Crystal record: Hf3Sn5B4N4 (Cm)

Hf3Sn5B4N4 was built from Hf2BN (Cmcm) by replacing 62.5% of the Hf by Sn in an ordered pattern.

Method
VASP relaxed the cell in PBEsol, with PBE PAW potentials (B, N, Sn_d, Hf_pv), a 520 eV cutoff, Gaussian smearing of 0.1 eV. A copy was also relaxed with the machine-learned potential PET-OMat-S.

Computing times, on virtual CPUs of a shared Intel Xeon server
Method | k-points | One run
PBEsol (VASP) | 7×7×3 | 2.6 min on 6 CPUs
r2SCAN (VASP) | 7×7×3 | 7.1 min on 6 CPUs
MS0 (VASP) | 7×7×3 | 7.4 min on 6 CPUs
PET-OMat-S | n/a | under 1 s on 1 CPU
One run is the wall time to compute the 16-atom cell from scratch, at fixed geometry with those k-points, plus any analysis of its bands, orbitals and charges, which differs between methods.

An atom moved by 1.3 Å as the cell relaxed, so its bonds may not be those that it was built with. The cell's proportions changed by 57% as it relaxed. A machine-learned potential finds that this structure, once disturbed, distorts and gains at least 120 meV per atom. The density of states is a broadened average over interpolated bands, and can be 20% or more from the value at the Fermi level itself.

Properties
Property | PBEsol | PET-OMat-S
Formation energy (eV/atom) | −0.213 | −0.181
Volume per atom (Å³) | 15.63 | 17.27
Density of states within 0.4 eV of E_F (states/eV per atom) | 0.31 | n/a

It has no band gap in PBEsol.

Stability
At 0 K, PET-OMat-S finds it unstable, with imaginary vibration at the zone centre (down to 151i cm⁻¹).

Structure
Monoclinic, Cm (No. 8), with a = 6.385 Å, b = 6.109 Å, c = 12.896 Å, β = 96.1°
B 4b (0.364, 0.252, 0.9838), 2a (0.483, 0, 0.0037), 2a (0.755, 0, 0.0164)
N 4b (0.289, 0.250, 0.6080), 2a (0.501, 0, 0.4415), 2a (0.003, 0, 0.4404)
Sn 4b (0.083, 0.247, 0.8439), 2a (0.585, 0, 0.1871), 4b (0.245, 0.248, 0.3871)
Hf 2a (0.135, 0, 0.0557), 2a (0.538, 0, 0.6050), 2a (0.038, 0, 0.6046)